Relaxed structures: CoPdZnO4

In CoPdZnO4, every Pd atom was replaced by Ni or Pt. Each began in the structure of CoPdZnO4, and the atoms and the lattice relaxed within its symmetry.

CoNiZnO4 (Imma), spin-polarized, relaxed in PBEsol (VASP):
{"group": "Imma", "cell": {"a": 5.662, "b": 5.693, "c": 8.26}, "sites": [["Co", "4b", 0, 0, 0.5], ["Ni", "4d", 0.25, 0.25, 0.75], ["O", "8h", 0, 0.0262, 0.7268], ["O", "8i", 0.2211, 0.25, 0.5059], ["Zn", "4e", 0, 0.25, 0.1325]]}

CoPtZnO4 (Imma), spin-polarized, relaxed in r2SCAN (VASP):
{"group": "Imma", "cell": {"a": 5.788, "b": 6.189, "c": 8.651}, "sites": [["Co", "4c", 0.25, 0.25, 0.25], ["O", "8h", 0, 0.0175, 0.2347], ["O", "8i", 0.2314, 0.25, 0.0051], ["Pt", "4a", 0, 0, 0], ["Zn", "4e", 0, 0.25, 0.6457]]}

CoNiZnO4 (Imma), held on the lattice of CoPdZnO4, spin-polarized, relaxed in PBEsol (VASP):
{"group": "Imma", "cell": {"a": 5.755, "b": 5.815, "c": 8.699}, "sites": [["Co", "4c", 0.25, 0.25, 0.25], ["Ni", "4a", 0, 0, 0], ["O", "8h", 0, 0.0302, 0.2452], ["O", "8i", 0.2218, 0.25, 0.0287], ["Zn", "4e", 0, 0.25, 0.6162]]}
